Crystal record: MgZnC (F-43m)

This crystal was modelled from Mg2C (Fm-3m) by making a 1 + 1 superlattice of Mg and Zn (111) planes.

We optimised the atoms and lattice with plane-wave PBEsol in VASP, keeping the symmetry. We then ran G0W0@HSE06 (VASP) on the result. For comparison we relaxed it with the machine-learned potential SevenNet-l3i5.

Computing times, on virtual CPUs of a shared Intel Xeon server
Method | k-points | One run
PBEsol (VASP) | 10×10×10 | not given
r2SCAN (GPAW) | 10×10×10 | 58 s on 2 CPUs
mTASK (VASP) | 10×10×10 | not given
HSE06 (Quantum ESPRESSO) | 5×5×5 | not given
G0W0@HSE06 (VASP) | 4×4×4 | not given
evGW0@PBEsol (VASP) | 4×4×4 | not given
RPA@r2SCAN (VASP) | n/a | not given
SevenNet-l3i5 | n/a | under 1 s on 1 CPU
One run is the wall time to compute the 3-atom cell from scratch, at fixed geometry with those k-points, plus any analysis of its bands, orbitals and charges, which differs between methods. The RPA's time for a cell covers about twenty starts of its program, on the primitive cell and several k-meshes, which count as one run.

The G0W0@HSE06 gap is rough, as its basis and k-mesh aren't fully converged. The formation energy's elemental references include diamond-cubic C.

Property | PBEsol | G0W0@HSE06 | SevenNet-l3i5
Band gap (eV) | 0.74 | 1.35 | n/a
Formation energy (eV/atom) | 0.354 | n/a | 0.256
Volume per atom (Å³) | 11.99 | n/a | 12.11
Bulk modulus (GPa) | 120 | n/a | 123
Harmonic-mean hole mass (m_e) | 0.19 | n/a | n/a

In PBEsol the gap is direct; the valence edge is mainly C p; the conduction edge is mainly C s and Zn s. The self-consistent evGW0@PBEsol in the program VASP gives a band gap of 1.13 eV. Hartree-Fock in the program VASP has no result, as it failed a test of convergence.

At 0 K, PBEsol finds no imaginary vibration at the zone centre. In PBEsol it is unstable against its elements. The RPA's numerical error is about 5 meV per atom in a crystal with a clear gap and 15 in one without, or at times three times that, so it doesn't resolve smaller differences. In RPA@r2SCAN (VASP), at the PBEsol geometry and so with some strain energy, this crystal's formation energy from the elements is 0.233 eV/atom.

data_MgZnC
_symmetry_space_group_name_H-M 'F-43m'
_symmetry_Int_Tables_number 216
_cell_length_a 5.24
_cell_length_b 5.24
_cell_length_c 5.24
_cell_angle_alpha 90
_cell_angle_beta 90
_cell_angle_gamma 90
loop_
_atom_site_label
_atom_site_fract_x
_atom_site_fract_y
_atom_site_fract_z
C1 0 0 0
Zn1 0.25 0.25 0.75
Mg1 0.25 0.25 0.25